Relaxed structures from a DFT study of Sb on Ti's site in BaTiO3 (P4mm)

They can include metastable forms and reference structures, such as a clean host or a free molecule. Learned potentials proposed many of the starting structures, and made any amorphous part.

A periodic cell (Ba12O36SbTi11, charge +1), relaxed in r2SCAN:
60
Lattice="-3.972 -7.944 -4.1134 3.972 -7.944 4.1134 -7.944 3.972 4.1134" pbc="T T T"
Ti -6.007 -5.962 -2.161
O -1.983 -11.901 -2.012
O -3.971 -9.933 -2.01
O -5.955 -7.951 -2.002
O -1.987 -7.942 -1.994
O -7.923 -5.958 -2.025
O -3.962 -5.956 -1.997
Sb -1.99 -5.963 -2.037
O -1.978 -3.978 -1.992
Ba -3.998 -7.962 0.008
O -1.984 -5.954 0.015
Ba -7.942 -3.974 -0.037
Ba -3.999 -3.957 0.004
O -1.99 -13.904 0.111
O -5.965 -9.935 0.13
O -1.982 -9.933 0.109
O -9.924 -5.959 0.118
O -5.962 -5.954 0.113
O -5.956 -1.978 0.118
O -1.981 -1.985 0.114
Ti -2.004 -9.947 1.948
Ti -5.979 -5.959 1.95
Ti -5.966 -9.934 1.979
Ti -9.927 -5.991 1.961
Ti -2 -5.961 1.999
Ti -5.922 -1.984 1.958
Ti -1.969 -1.976 1.951
O -5.953 -11.93 2.101
O -1.98 -11.914 2.111
O -7.955 -9.933 2.105
O -3.965 -9.927 2.1
O 0.013 -9.932 2.1
O 1.991 -7.958 2.1
O -5.958 -7.94 2.112
O -1.977 -7.925 2.093
O -7.939 -5.959 2.108
O -3.948 -5.959 2.086
O -0.002 -5.954 2.086
O -5.958 -3.966 2.116
O -1.982 -3.983 2.094
O -7.953 -1.984 2.12
O -3.987 -1.986 2.103
O -5.952 0.011 2.105
Ba -7.957 -7.949 4.084
Ba -3.969 -7.947 4.067
Ba -0.005 -7.945 4.081
Ba -7.94 -3.988 4.11
Ba -3.967 -3.967 4.075
Ba -0.007 -3.967 4.091
Ba -7.93 0.019 4.109
Ba -3.96 0 4.08
O -5.958 -9.931 4.212
O -5.951 -5.959 4.232
O -1.984 -5.959 4.177
O -5.956 -1.979 4.233
Ti -2.019 -5.958 6.052
Ti -5.976 -5.929 6.071
Ti -5.955 -1.988 6.07
O -3.954 -5.96 6.207
Ba -3.975 -3.968 8.199

A periodic cell (Ba12O36SbTi11, charge -1), relaxed in r2SCAN:
60
Lattice="-3.972 -7.944 -4.1134 3.972 -7.944 4.1134 -7.944 3.972 4.1134" pbc="T T T"
Ti -6.004 -5.969 -2.172
O -1.963 -11.942 -1.995
O -3.959 -9.961 -2.023
O -1.96 -8.113 -1.986
O -5.978 -7.951 -2.01
O -7.961 -5.942 -1.995
O -4.155 -5.949 -1.941
Ba -7.926 -3.986 -0.052
Ba -3.988 -7.96 -0.003
Ba -3.968 -3.964 -0.01
O -1.987 -13.898 0.082
O -1.955 -9.952 0.106
O -5.927 -9.916 0.063
O -9.919 -5.985 0.085
O -5.979 -5.946 0.126
O -5.918 -1.996 0.09
O -1.968 -1.961 0.13
O -1.946 -5.967 0.207
Ti -5.905 -1.99 1.949
Ti -5.997 -9.936 2.004
Ti -2.02 -9.941 1.958
Ti -9.928 -6.004 1.955
Ti -5.975 -5.958 1.962
Sb -9.912 -1.992 2.03
Ti -1.976 -1.984 1.999
O -5.936 -11.92 2.069
O -1.996 -11.894 2.107
O 2.053 -11.747 2.132
O -7.923 -9.923 2.076
O -3.917 -9.911 2.062
O 0.036 -9.902 2.093
O -5.936 -7.927 2.083
O -1.965 -7.946 2.133
O 2.022 -7.911 2.118
O -7.916 -5.994 2.112
O -3.949 -5.97 2.121
Ti -2.009 -5.96 2.052
O 0.033 -5.958 2.121
O -5.917 -3.98 2.102
O -1.975 -3.978 2.129
O -7.786 -2 2.131
O -3.942 -2.002 2.114
O -5.922 0.002 2.093
O -5.901 -9.932 3.964
Ba -7.953 -7.94 4.086
Ba -3.957 -7.935 4.072
Ba 0.006 -7.946 4.094
Ba -7.94 -3.98 4.107
Ba -3.958 -3.958 4.087
Ba -0.01 -3.962 4.102
Ba -7.937 0.011 4.107
Ba -3.956 -0.008 4.08
O -1.966 -5.971 4.202
O -5.946 -5.927 4.204
O -5.939 -1.983 4.231
Ti -2.001 -5.966 6.082
Ti -5.987 -5.917 6.071
Ti -5.984 -1.987 6.086
O -3.92 -5.913 6.213
Ba -3.98 -3.984 8.2

A periodic cell (Ba26O78SbTi25, charge +1), relaxed in r2SCAN:
130
Lattice="11.9159 3.972 0 0 11.9159 -4.1134 3.972 0 12.3402" pbc="T T T"
Ti 1.987 9.878 -2.157
Ti 5.953 9.931 -2.161
Ti 9.921 9.927 -2.166
Ti 9.947 13.902 -2.164
O 5.958 7.945 -2.01
O 1.983 7.957 -2.007
O 3.969 9.93 -2.005
O 7.944 9.929 -2.012
O 11.917 9.933 -2.01
O 1.984 11.918 -1.985
O 5.959 11.921 -2.004
O 9.924 11.918 -2.013
O 7.933 13.902 -2.011
O 11.912 13.901 -2.007
Ba 3.974 3.977 -0.036
Ba 7.939 3.975 -0.043
Ba 3.976 7.945 -0.032
Ba 7.937 7.946 -0.038
Ba 11.903 7.949 -0.035
Ba 4 11.891 -0.001
Ba 7.943 11.908 -0.029
Ba 11.901 11.913 -0.031
O 1.98 1.988 0.097
O 5.959 1.989 0.12
O 1.983 5.963 0.122
O 5.959 5.96 0.117
O 9.923 5.958 0.113
O 1.983 9.925 0.117
O 5.96 9.924 0.12
O 9.926 9.925 0.115
O 9.919 13.896 0.117
Ti 6.007 1.985 1.955
Ti 1.971 6.003 1.958
Ti 5.931 5.956 1.955
Ti 9.874 5.955 1.952
Ti 1.981 9.94 1.952
Ti 5.96 9.921 1.962
Ti 9.922 9.921 1.955
Ti 9.919 13.89 1.959
Sb 1.981 1.986 2.074
O 3.967 1.99 2.124
O 1.984 3.971 2.127
O 5.962 3.975 2.111
O 9.923 3.971 2.108
O 3.972 5.96 2.107
O 7.954 5.958 2.104
O 11.914 5.957 2.124
O 1.984 7.935 2.107
O 5.961 7.94 2.111
O 9.926 7.94 2.109
O 3.967 9.926 2.108
O 7.943 9.927 2.109
O 11.918 9.931 2.108
O 5.953 11.915 2.113
O 9.924 11.914 2.108
O 11.919 13.899 2.106
O 1.983 1.987 4.139
Ba 11.881 3.947 4.115
Ba 3.998 3.997 4.116
Ba 7.94 3.97 4.092
Ba 3.972 7.947 4.089
Ba 7.939 7.945 4.09
Ba 11.881 7.968 4.114
Ba 3.975 11.911 4.084
Ba 7.936 11.912 4.088
Ba 11.902 11.916 4.086
O 5.96 1.985 4.23
O 5.962 5.961 4.232
O 9.922 5.956 4.23
O 5.955 9.925 4.228
O 9.922 9.932 4.233
O 13.9 9.933 4.226
O 9.926 13.898 4.223
O 13.898 13.904 4.219
Ti 5.961 1.982 6.066
Ti 5.951 5.965 6.074
Ti 9.91 5.955 6.068
Ti 13.894 5.965 6.117
Ti 5.947 9.93 6.069
Ti 9.915 9.934 6.074
Ti 13.892 9.941 6.063
Ti 9.919 13.901 6.063
Ti 13.892 13.907 6.06
O 3.953 1.985 6.204
O 7.94 1.982 6.224
O 5.955 3.97 6.226
O 9.928 3.97 6.224
O 13.901 3.985 6.202
O 3.97 5.955 6.221
O 7.945 5.957 6.225
O 11.934 5.956 6.203
O 5.957 7.943 6.226
O 9.929 7.943 6.225
O 13.901 7.927 6.203
O 3.969 9.931 6.219
O 7.941 9.931 6.225
O 11.916 9.928 6.219
O 5.953 11.913 6.221
O 9.926 11.918 6.224
O 13.9 11.916 6.215
O 11.917 13.904 6.215
Ba 3.973 3.973 8.196
Ba 7.939 3.965 8.198
Ba 11.903 3.966 8.194
Ba 3.964 7.94 8.191
Ba 7.945 7.943 8.195
Ba 11.906 7.95 8.193
Ba 3.962 11.913 8.19
Ba 7.945 11.913 8.196
Ba 11.915 11.914 8.189
O 5.95 1.984 8.349
O 5.957 5.961 8.339
O 9.93 5.958 8.334
O 13.897 5.957 8.292
O 5.953 9.928 8.347
O 9.927 9.933 8.34
O 13.899 9.925 8.334
O 13.897 13.905 8.339
Ti 5.951 1.976 10.189
Ti 5.953 5.932 10.176
Ti 9.925 5.959 10.173
Ti 13.895 5.958 10.162
O 3.959 1.988 10.32
O 7.943 1.987 10.33
O 5.954 3.979 10.331
O 9.927 3.975 10.332
O 13.899 3.98 10.32
O 7.941 5.963 10.331
O 11.921 5.959 10.317
O 13.9 7.938 10.321

A periodic cell (Ba26O78SbTi25, charge -1), relaxed in r2SCAN:
130
Lattice="11.9159 3.972 0 0 11.9159 -4.1134 3.972 0 12.3402" pbc="T T T"
O 5.985 13.896 -4.038
Ti 1.977 9.874 -2.195
Ti 5.944 9.936 -2.167
Ti 9.91 9.935 -2.158
Ti 9.927 13.907 -2.168
O 1.98 7.909 -2.009
O 5.959 7.934 -2.013
O 3.988 9.89 -2.029
O 7.943 9.914 -2.011
O 11.904 9.921 -2.011
O 1.993 11.734 -2.002
O 5.983 11.892 -2.023
O 9.916 11.905 -2.011
O 7.967 13.886 -1.997
O 11.897 13.869 -2.026
O 1.99 1.98 -0.124
Ba 3.976 3.986 -0.056
Ba 7.929 3.97 -0.049
Ba 3.968 7.954 -0.038
Ba 7.918 7.955 -0.038
Ba 11.893 7.96 -0.049
Ba 3.981 11.907 -0.01
Ba 7.935 11.919 -0.024
Ba 11.897 11.925 -0.037
O 1.976 5.993 0.075
O 5.946 5.963 0.096
O 9.88 5.961 0.064
O 1.979 9.918 0.124
O 5.947 9.937 0.107
O 9.915 9.936 0.102
O 9.93 13.91 0.111
Ti 6.005 1.986 1.928
Ti 1.971 6.015 1.924
Ti 5.934 5.959 1.947
Ti 9.859 5.957 1.921
Ti 9.915 9.926 1.948
Sb 1.986 1.984 1.991
Ti 1.975 9.94 1.959
Ti 5.949 9.926 1.96
Ti 9.915 13.897 1.96
O 4.136 1.976 2.117
O 5.975 3.986 2.088
O 9.883 3.955 2.085
O 1.991 4.159 2.124
O 3.979 6.004 2.093
O 7.895 5.974 2.118
O 11.707 5.965 2.126
O 1.979 7.987 2.131
O 5.955 7.962 2.098
O 9.88 7.972 2.088
O 3.97 9.943 2.105
O 7.93 9.952 2.103
O 11.888 9.968 2.09
O 5.949 11.916 2.108
O 9.913 11.929 2.104
O 11.906 13.914 2.104
Ba 3.979 3.982 4.104
Ba 7.927 3.97 4.091
Ba 11.893 3.965 4.096
Ba 3.963 7.949 4.085
Ba 7.925 7.943 4.082
Ba 11.893 7.952 4.095
Ba 3.974 11.914 4.096
Ba 7.93 11.92 4.079
Ba 11.905 11.921 4.082
O 5.968 1.985 4.249
O 5.938 5.955 4.227
O 9.893 5.958 4.244
O 5.95 9.917 4.216
O 9.924 9.926 4.22
O 13.891 9.949 4.244
O 9.936 13.9 4.214
O 13.897 13.903 4.234
O 1.981 1.989 4.362
Ti 5.944 1.982 6.1
Ti 5.947 5.959 6.075
Ti 9.914 5.951 6.076
Ti 5.944 9.924 6.067
Ti 9.921 9.924 6.065
Ti 13.891 9.924 6.073
Ti 9.915 13.898 6.061
Ti 13.885 13.896 6.071
O 7.948 1.993 6.224
O 5.948 3.98 6.22
O 9.92 3.975 6.222
O 3.963 5.957 6.221
O 7.929 5.958 6.227
O 11.891 5.961 6.248
Ti 13.888 5.957 6.173
O 5.949 7.937 6.207
O 9.921 7.949 6.22
O 3.967 9.928 6.219
O 7.942 9.927 6.212
O 11.904 9.93 6.217
O 5.952 11.891 6.188
O 9.926 11.911 6.213
O 13.895 11.919 6.23
O 11.917 13.899 6.209
O 3.973 1.989 6.255
O 13.892 3.969 6.26
O 13.89 7.96 6.255
Ba 3.973 3.97 8.208
Ba 7.928 3.962 8.195
Ba 11.898 3.966 8.207
Ba 3.956 7.929 8.187
Ba 7.94 7.93 8.185
Ba 11.9 7.947 8.207
Ba 7.953 11.898 8.169
Ba 11.917 11.907 8.188
Ba 15.868 15.873 8.175
O 5.96 1.983 8.313
O 5.947 5.963 8.325
O 9.912 5.956 8.336
O 13.881 5.96 8.342
O 5.952 9.892 8.293
O 9.927 9.926 8.325
O 13.89 9.93 8.34
O 13.894 13.899 8.325
Ti 5.944 1.98 10.213
Ti 5.946 5.95 10.176
Ti 9.919 5.964 10.178
Ti 13.887 5.959 10.199
O 3.946 1.983 10.305
O 7.963 1.98 10.299
O 5.951 3.983 10.303
O 9.923 3.969 10.329
O 13.896 3.971 10.337
O 7.94 5.951 10.326
O 11.902 5.953 10.32
O 13.894 7.941 10.337

A periodic cell (Ba12O36SbTi11, charge +1), relaxed in HSE06:
60
Lattice="-3.972 -7.944 -4.1134 3.972 -7.944 4.1134 -7.944 3.972 4.1134" pbc="T T T"
Ti -6.028 -5.961 -2.182
O -1.983 -11.903 -2.003
O -3.968 -9.936 -2.004
O -5.958 -7.949 -2
O -1.983 -7.947 -1.97
O -7.926 -5.958 -2.02
O -3.968 -5.957 -1.975
Sb -1.984 -5.958 -2.033
O -1.974 -3.968 -1.972
Ba -7.953 -3.971 -0.052
Ba -4.008 -7.971 -0.006
O -1.983 -5.957 0.039
Ba -4.002 -3.95 -0.013
O -1.993 -13.902 0.138
O -1.981 -9.936 0.139
O -5.965 -5.954 0.141
O -5.955 -1.978 0.144
O -1.978 -1.981 0.14
O -5.966 -9.936 0.151
O -9.922 -5.959 0.15
Ti -2.006 -9.951 1.928
Ti -5.975 -9.937 1.949
Ti -9.929 -6.005 1.942
Ti -5.987 -5.96 1.931
Ti -5.91 -1.985 1.936
Ti -1.966 -1.975 1.927
Ti -2.004 -5.963 1.969
O -5.952 -11.932 2.098
O -1.984 -11.91 2.114
O -7.953 -9.934 2.107
O -3.959 -9.929 2.099
O 0.02 -9.924 2.108
O 1.991 -7.953 2.107
O -5.954 -7.939 2.107
O -1.977 -7.919 2.091
O -7.936 -5.961 2.115
O -3.938 -5.958 2.085
O -0.003 -5.957 2.089
O -5.949 -3.965 2.115
O -1.981 -3.986 2.09
O -7.942 -1.985 2.14
O -3.98 -1.987 2.103
O -5.949 0.01 2.106
Ba -7.945 -7.955 4.068
Ba -3.979 -7.949 4.055
Ba -0.011 -7.938 4.064
Ba -7.926 -3.994 4.099
Ba -3.968 -3.966 4.06
Ba -0.018 -3.975 4.069
Ba -7.919 0.024 4.097
Ba -3.971 -0.003 4.064
O -5.955 -9.933 4.223
O -1.989 -5.961 4.201
O -5.948 -5.956 4.262
O -5.954 -1.981 4.26
Ti -2.033 -5.962 6.025
Ti -5.96 -1.987 6.049
Ti -5.983 -5.915 6.051
O -3.948 -5.956 6.214
Ba -3.968 -3.964 8.179

A periodic cell (Ba12O36SbTi11, charge -1), relaxed in HSE06:
60
Lattice="-3.972 -7.944 -4.1134 3.972 -7.944 4.1134 -7.944 3.972 4.1134" pbc="T T T"
Ti -6.005 -5.976 -2.202
O -1.958 -11.949 -1.981
O -3.956 -9.969 -2.014
O -5.98 -7.963 -2.006
O -4.177 -5.957 -2.024
O -7.96 -5.947 -1.975
Ba -7.915 -4.002 -0.078
Ba -3.991 -7.952 -0.014
Ba -3.961 -3.988 -0.043
O -2.019 -13.902 0.099
O -5.921 -9.904 0.135
O -1.965 -9.922 0.134
O -9.932 -6.032 0.097
O -5.868 -2.011 0.096
O -5.952 -5.957 0.151
O -1.972 -1.989 0.157
O -1.944 -5.962 0.332
Ti -9.954 -6.015 1.915
Ti -5.895 -2.002 1.906
Ti -6.016 -9.935 1.985
Ti -2.03 -9.935 1.951
Ti -5.991 -5.959 1.958
O -9.897 -4.168 2.047
Sb -9.905 -2 1.952
Ti -1.985 -1.996 1.967
O -5.923 -11.903 2.102
O -1.993 -11.887 2.103
O -7.893 -9.918 2.102
O -3.903 -9.904 2.1
O 0.05 -9.886 2.085
O -5.921 -7.926 2.115
O 2.027 -7.899 2.129
O -7.908 -5.996 2.104
Ti -2.034 -5.961 2.08
O -5.901 -3.98 2.093
O -7.75 -2.008 2.056
O -3.926 -2.005 2.13
O -5.909 -0.004 2.086
O -1.961 -7.948 2.176
O -3.951 -5.964 2.166
O 0.053 -5.952 2.152
O -1.972 -3.959 2.178
O -5.919 -9.931 4.053
Ba 0.008 -7.951 4.077
Ba -7.971 -7.923 4.06
Ba -3.958 -7.927 4.061
Ba -7.957 -3.967 4.083
Ba -0.015 -3.951 4.102
Ba -3.97 -3.947 4.092
Ba -7.952 -0.006 4.072
Ba -3.96 -0.016 4.072
O -5.958 -5.882 4.202
O -1.955 -5.96 4.252
O -5.951 -1.982 4.261
Ti -6.003 -5.904 6.02
Ti -2.004 -5.976 6.075
Ti -6.023 -1.984 6.077
O -5.887 -7.737 6.172
O -3.905 -5.908 6.217
Ba -3.992 -3.996 8.163

A periodic cell (Ba12O36SbTi11, net moment 1 μB), relaxed in HSE06:
60
Lattice="-3.972 -7.944 -4.1134 3.972 -7.944 4.1134 -7.944 3.972 4.1134" pbc="T T T"
Ti -6.031 -5.953 -2.197
O -1.993 -11.906 -2.019
O -3.977 -9.912 -2.019
O -1.984 -7.957 -2.018
O -5.963 -7.914 -2
O -7.923 -5.953 -2.022
O -3.967 -5.954 -2.024
Sb -1.982 -5.958 -2.046
O -1.962 -3.957 -2.018
O -1.984 -5.957 -0.061
Ba -7.94 -3.977 -0.055
Ba -3.991 -7.954 -0.022
Ba -3.981 -3.963 -0.024
O -2.003 -13.899 0.108
O -1.991 -9.96 0.108
O -9.921 -5.97 0.133
O -5.948 -1.996 0.133
O -1.978 -1.954 0.103
O -5.969 -9.914 0.161
O -5.96 -5.955 0.152
Ti -2.026 -9.916 1.923
Ti -9.894 -6.003 1.935
Ti -5.943 -5.959 1.944
Ti -5.899 -1.991 1.931
Ti -1.933 -1.995 1.917
Ti -5.98 -9.928 1.96
O -5.957 -11.925 2.104
O -1.98 -11.941 2.118
O -7.951 -9.927 2.111
O -3.973 -9.948 2.098
O 0.041 -9.943 2.093
O -1.981 -8.05 2.082
O -5.961 -7.938 2.121
O 1.991 -7.948 2.093
O -7.963 -5.966 2.115
O -3.989 -5.961 2.104
Ti -1.989 -5.956 2.062
O 0.02 -5.956 2.092
O -5.957 -3.966 2.12
O -1.992 -3.861 2.084
O -7.936 -1.99 2.098
O -4.009 -1.966 2.099
O -5.957 0.009 2.102
Ba -3.98 -7.958 4.069
Ba -0.006 -7.951 4.07
Ba -7.96 -7.948 4.077
Ba -7.949 -3.98 4.091
Ba -0.015 -3.954 4.075
Ba -3.975 -3.948 4.069
Ba -7.934 0.008 4.084
Ba -3.961 -0.001 4.054
O -5.951 -9.93 4.21
O -1.992 -5.957 4.225
O -5.953 -5.943 4.249
O -5.958 -1.98 4.253
Ti -2.053 -5.96 6.044
Ti -5.971 -1.985 6.048
Ti -6.009 -5.913 6.05
O -3.938 -5.951 6.213
Ba -3.975 -3.963 8.182

A periodic cell (Ba12O36SbTi11, charge +1), relaxed in DD-RSH-CAM:
60
Lattice="-3.972 -7.944 -4.1134 3.972 -7.944 4.1134 -7.944 3.972 4.1134" pbc="T T T"
Ti -6.029 -5.962 -2.181
O -1.98 -11.903 -2
O -3.971 -9.936 -2.003
O -5.962 -7.95 -2.004
O -1.979 -7.939 -1.962
O -7.918 -5.958 -2.025
O -3.957 -5.958 -1.971
Sb -1.986 -5.958 -2.036
O -1.971 -3.975 -1.966
Ba -7.96 -3.966 -0.055
Ba -4.016 -7.974 -0.014
O -1.98 -5.958 0.034
Ba -4.009 -3.95 -0.025
O -1.989 -13.901 0.148
O -1.98 -9.94 0.145
O -5.972 -5.953 0.15
O -1.977 -1.978 0.147
O -5.97 -9.936 0.163
O -9.92 -5.957 0.172
O -5.96 -1.977 0.155
Ti -2.012 -9.955 1.922
Ti -9.931 -6.007 1.949
Ti -5.993 -5.961 1.927
Ti -5.911 -1.985 1.935
Ti -1.967 -1.973 1.922
Ti -5.977 -9.936 1.952
Ti -2.006 -5.965 1.957
O -5.952 -11.931 2.095
O -1.985 -11.91 2.11
O -7.949 -9.932 2.111
O -3.956 -9.927 2.096
O 0.023 -9.925 2.107
O 1.996 -7.955 2.11
O -5.954 -7.937 2.105
O -1.979 -7.916 2.079
O -7.934 -5.962 2.117
O -3.931 -5.958 2.073
O 0.001 -5.956 2.084
O -5.951 -3.965 2.11
O -1.984 -3.988 2.081
O -7.951 -1.986 2.145
O -3.984 -1.987 2.098
O -5.947 0.012 2.101
Ba -3.986 -7.951 4.048
Ba -7.934 -7.955 4.076
Ba -0.015 -7.94 4.051
Ba -7.916 -4 4.099
Ba -3.973 -3.97 4.054
Ba -0.024 -3.972 4.063
Ba -7.914 0.028 4.094
Ba -3.971 -0.002 4.063
O -5.954 -9.934 4.235
O -1.989 -5.961 4.214
O -5.945 -5.959 4.273
O -5.948 -1.979 4.267
Ti -2.037 -5.959 6.021
Ti -5.959 -1.99 6.043
Ti -5.987 -5.913 6.051
O -3.942 -5.956 6.213
Ba -3.959 -3.962 8.186

A periodic cell (Ba12O36SbTi11, charge -1), relaxed in DD-RSH-CAM:
60
Lattice="-3.972 -7.944 -4.1134 3.972 -7.944 4.1134 -7.944 3.972 4.1134" pbc="T T T"
Ti -6.002 -5.979 -2.211
O -4.184 -5.961 -2.058
O -1.964 -11.947 -1.984
O -3.954 -9.969 -2.016
O -5.98 -7.964 -2.007
O -7.962 -5.95 -1.978
Ba -7.909 -4.008 -0.081
Ba -3.982 -11.889 -0.007
Ba -3.987 -7.947 -0.013
Ba -3.954 -3.998 -0.05
O -2.027 -13.904 0.099
O -1.969 -9.911 0.149
O -5.853 -2.016 0.095
O -5.92 -9.901 0.154
O -5.941 -5.96 0.167
O -1.973 -2 0.169
O -1.951 -5.96 0.376
Ti -9.953 -6.015 1.903
Sb -9.899 -2.006 1.935
Ti -5.892 -2.005 1.896
Ti -6.011 -9.932 1.986
Ti -2.026 -9.93 1.958
Ti -5.983 -5.956 1.968
O -9.901 -4.174 2.013
O -7.741 -2.008 2.023
Ti -1.984 -1.999 1.965
O -5.921 -11.902 2.107
O -1.994 -11.887 2.099
O -7.89 -9.918 2.108
O -3.905 -9.906 2.11
O 0.05 -9.883 2.079
O -5.921 -7.928 2.123
O 2.019 -7.898 2.125
O -7.908 -5.994 2.099
Ti -2.029 -5.958 2.101
O -5.899 -3.977 2.089
O -3.923 -2.005 2.129
O -5.908 -0.005 2.079
O -1.964 -7.954 2.188
O -3.956 -5.961 2.183
O 0.054 -5.951 2.163
O -1.973 -3.951 2.193
O -5.927 -9.934 4.072
Ba 0.013 -7.955 4.077
Ba -7.975 -7.918 4.052
Ba -3.958 -7.924 4.063
Ba -7.962 -3.962 4.079
Ba -3.973 -3.942 4.1
Ba -7.956 -0.011 4.064
Ba -3.959 -0.019 4.075
O -5.966 -5.868 4.197
O -5.963 1.898 4.207
O -1.953 -5.958 4.262
O -5.959 -1.98 4.276
Ti -6.003 -5.902 6.004
O -5.898 -7.726 6.14
Ti -2.002 -5.977 6.077
Ti -6.023 -1.981 6.083
O -3.905 -5.911 6.212
Ba -3.994 -4.002 8.151

A periodic cell (Ba12O36SbTi11, net moment 1 μB), relaxed in DD-RSH-CAM:
60
Lattice="-3.972 -7.944 -4.1134 3.972 -7.944 4.1134 -7.944 3.972 4.1134" pbc="T T T"
Ti -6.028 -5.957 -2.193
O -1.989 -11.902 -2.019
O -3.963 -9.907 -2.019
O -1.979 -7.952 -2.016
O -5.959 -7.916 -2.001
O -7.929 -5.955 -2.023
O -3.967 -5.953 -2.024
Sb -1.985 -5.959 -2.045
O -1.961 -3.96 -2.016
O -1.983 -5.956 -0.07
Ba -7.946 -3.976 -0.06
Ba -3.994 -7.952 -0.026
Ba -3.986 -3.965 -0.034
O -2.003 -13.899 0.125
O -1.991 -9.965 0.114
O -9.922 -5.97 0.14
O -5.95 -1.997 0.148
O -1.978 -1.95 0.114
O -5.968 -9.915 0.173
O -5.966 -5.953 0.155
Ti -2.02 -9.925 1.915
Ti -9.91 -6.003 1.933
Ti -5.951 -5.961 1.939
Ti -5.906 -1.988 1.93
Ti -1.951 -1.989 1.913
Ti -5.98 -9.932 1.96
O -5.962 -11.926 2.101
O -1.983 -11.94 2.111
O -3.974 -9.951 2.091
O -7.95 -9.929 2.109
O 0.039 -9.944 2.092
O -1.981 -8.061 2.086
O -5.958 -7.937 2.115
O 1.99 -7.948 2.095
O -7.955 -5.961 2.111
O -3.996 -5.958 2.097
Ti -1.993 -5.957 2.054
O 0.031 -5.959 2.093
O -5.955 -3.962 2.116
O -1.991 -3.849 2.087
O -7.935 -1.985 2.101
O -3.997 -1.966 2.096
O -5.962 0.011 2.104
Ba -7.949 -7.95 4.065
Ba -3.982 -7.962 4.055
Ba -0.011 -7.952 4.07
Ba -7.95 -3.987 4.085
Ba -3.971 -3.951 4.064
Ba -0.021 -3.956 4.07
Ba -7.937 0.013 4.092
Ba -3.961 0.003 4.057
O -5.948 -9.929 4.225
O -1.994 -5.96 4.239
O -5.95 -5.943 4.26
O -5.953 -1.981 4.258
Ti -2.04 -5.96 6.044
Ti -5.996 -5.914 6.048
Ti -5.973 -1.985 6.044
O -3.943 -5.954 6.214
Ba -3.966 -3.956 8.183
